Relaxed structures: CaCuO2

In CaCuO2, one Cu atom in 8 was replaced by V, W or Ir. All runs used one cell of 32 atoms, in which the atoms and the lattice relaxed.

V substituting for Cu in CaCuO2 (P4/mmm), 1 in 8, spin-polarized, relaxed in r2SCAN:
{"group": "I4/mmm", "cell": {"a": 7.712, "c": 12.654}, "sites": [["Ca", "16m", 0.2432, 0.2432, 0.1284], ["Cu", "2a", 0, 0, 0], ["Cu", "4c", 0, 0.5, 0], ["Cu", "4d", 0, 0.5, 0.25], ["Cu", "4e", 0, 0, 0.2614], ["O", "8i", 0, 0.2491, 0], ["O", "8j", 0, 0.2387, 0.5], ["O", "16n", 0, 0.2514, 0.2519], ["V", "2b", 0, 0, 0.5]]}

V substituting for Cu in CaCuO2 (P4/mmm), 1 in 8, spin-polarized, relaxed in PBEsol:
{"group": "I4/mmm", "cell": {"a": 7.683, "c": 12.544}, "sites": [["Ca", "16m", 0.2416, 0.2416, 0.1284], ["Cu", "2a", 0, 0, 0], ["Cu", "4c", 0, 0.5, 0], ["Cu", "4d", 0, 0.5, 0.25], ["Cu", "4e", 0, 0, 0.2657], ["O", "8i", 0, 0.2486, 0], ["O", "8j", 0, 0.2379, 0.5], ["O", "16n", 0, 0.2514, 0.2534], ["V", "2b", 0, 0, 0.5]]}

W substituting for Cu in CaCuO2 (P4/mmm), 1 in 8, relaxed in r2SCAN:
{"group": "I4/mmm", "cell": {"a": 7.786, "c": 12.667}, "sites": [["Ca", "16m", 0.2356, 0.2356, 0.131], ["Cu", "2a", 0, 0, 0], ["Cu", "4c", 0, 0.5, 0], ["Cu", "4d", 0, 0.5, 0.25], ["Cu", "4e", 0, 0, 0.2706], ["O", "8i", 0, 0.2481, 0], ["O", "8j", 0, 0.2406, 0.5], ["O", "16n", 0, 0.2525, 0.2532], ["W", "2b", 0, 0, 0.5]]}

W substituting for Cu in CaCuO2 (P4/mmm), 1 in 8, relaxed in PBEsol:
{"group": "I4/mmm", "cell": {"a": 7.747, "c": 12.59}, "sites": [["Ca", "16m", 0.2348, 0.2348, 0.3688], ["Cu", "2b", 0, 0, 0.5], ["Cu", "4c", 0, 0.5, 0], ["Cu", "4d", 0, 0.5, 0.25], ["Cu", "4e", 0, 0, 0.2244], ["O", "8i", 0, 0.242, 0], ["O", "8j", 0, 0.2479, 0.5], ["O", "16n", 0, 0.2525, 0.2463], ["W", "2a", 0, 0, 0]]}

Ir substituting for Cu in CaCuO2 (P4/mmm), 1 in 8, spin-polarized, relaxed in r2SCAN:
{"group": "I-4m2", "cell": {"a": 7.717, "c": 12.727}, "sites": [["Ca", "16j", 0.2442, 0.2458, 0.3723], ["Cu", "2b", 0, 0, 0.5], ["Cu", "2c", 0, 0.5, 0.25], ["Cu", "2d", 0, 0.5, 0.75], ["Cu", "4e", 0, 0, 0.2426], ["Cu", "4f", 0, 0.5, 0.5069], ["Ir", "2a", 0, 0, 0], ["O", "8i", 0, 0.2485, 0.5062], ["O", "8i", 0, 0.2508, 0.7553], ["O", "8i", 0, 0.2509, 0.2543], ["O", "8i", 0, 0.2528, 0.0113]]}

Ir substituting for Cu in CaCuO2 (P4/mmm), 1 in 8, spin-polarized, relaxed in PBEsol:
{"group": "I-4", "cell": {"a": 7.677, "c": 12.7}, "sites": [["Ca", "8g", 0.2425, 0.2442, 0.3715], ["Ca", "8g", 0.2426, 0.7558, 0.3717], ["Cu", "2b", 0, 0, 0.5], ["Cu", "2c", 0, 0.5, 0.25], ["Cu", "2d", 0, 0.5, 0.75], ["Cu", "4e", 0, 0, 0.2409], ["Cu", "4f", 0, 0.5, 0.5084], ["Ir", "2a", 0, 0, 0], ["O", "8g", 0, 0.7494, 0.7572], ["O", "8g", 0.0001, 0.7491, 0.2554], ["O", "8g", 0.0004, 0.7507, 0.508], ["O", "8g", 0.0005, 0.7487, 0.016]]}
